Relaxed structures: Si2P2S

One point defect at a time was put into Si2P2S: Si vacancy; P vacancy. The perfect cell has 30 atoms. Its lattice was held, and the atoms relaxed.

A neutral Si vacancy in Si2P2S (Cmc21), 30-atom cell, relaxed in PBEsol (GPAW):
29
Lattice="-5.293 3.1316 -5.9022 5.293 3.1316 -5.9022 0 -6.2631 -5.9022" pbc="T T T"
P 1.778 -0.792 -14.82
Si -2.191 -0.999 -13.396
P 1.81 0.867 -13.074
P -1.73 1.111 -12.819
S 0.073 3.92 -12.759
P -4.091 -2.218 -12.514
S -0.929 -2.258 -12.378
Si 1.903 0.906 -10.719
Si 3.679 -2.169 -10.476
Si -1.694 1.048 -10.541
Si -3.595 -2.064 -10.232
S 0.178 1.992 -9.951
P 1.701 -1.178 -9.94
P -1.58 -1.08 -9.831
P -3.585 2.012 -9.803
S 5.245 -0.919 -9.706
P -1.642 5.09 -9.697
S 0.095 -4.222 -9.637
Si -1.762 -0.907 -7.553
Si 1.776 -0.868 -7.648
Si -3.571 1.999 -7.511
Si 3.742 2.035 -7.541
P 1.694 1.298 -6.906
P -1.066 -5.21 -6.822
S 0.058 -1.85 -6.815
P -1.695 1.172 -6.636
Si 1.786 1.024 -4.633
Si -1.831 1.177 -4.303
P -1.606 -1.038 -3.934

A neutral P vacancy in Si2P2S (Cmc21), 30-atom cell, spin-polarized, relaxed in PBEsol (GPAW):
29
Lattice="-5.293 3.1316 -5.9022 5.293 3.1316 -5.9022 0 -6.2631 -5.9022" pbc="T T T"
S 0.281 1.373 -15.439
Si -1.751 -1.032 -13.444
Si 1.816 -0.908 -13.366
S 0.068 -2.007 -12.76
P -3.607 -2.044 -12.678
P 3.713 -1.907 -12.666
P -1.622 1.106 -12.72
P 1.648 1.223 -12.667
S -0.056 4.288 -12.684
Si -3.206 -2.578 -10.491
Si -1.847 0.941 -10.473
Si 3.636 -2.223 -10.433
Si 1.751 1.098 -10.415
P 1.826 -1.061 -9.753
P -1.752 5.022 -9.796
S -0.057 -4.138 -9.697
P -1.554 -1.183 -9.743
S -0.098 1.936 -9.646
Si -3.581 2.116 -7.602
Si -1.725 -0.983 -7.469
Si 1.791 -0.99 -7.495
Si 3.484 2.242 -7.467
P -1.68 1.2 -6.852
P 1.597 1.155 -6.829
S 0.032 -1.991 -6.714
Si 1.609 0.968 -4.568
Si -1.982 1.442 -4.594
P 1.494 -1.213 -3.938
P -1.861 -0.713 -3.83
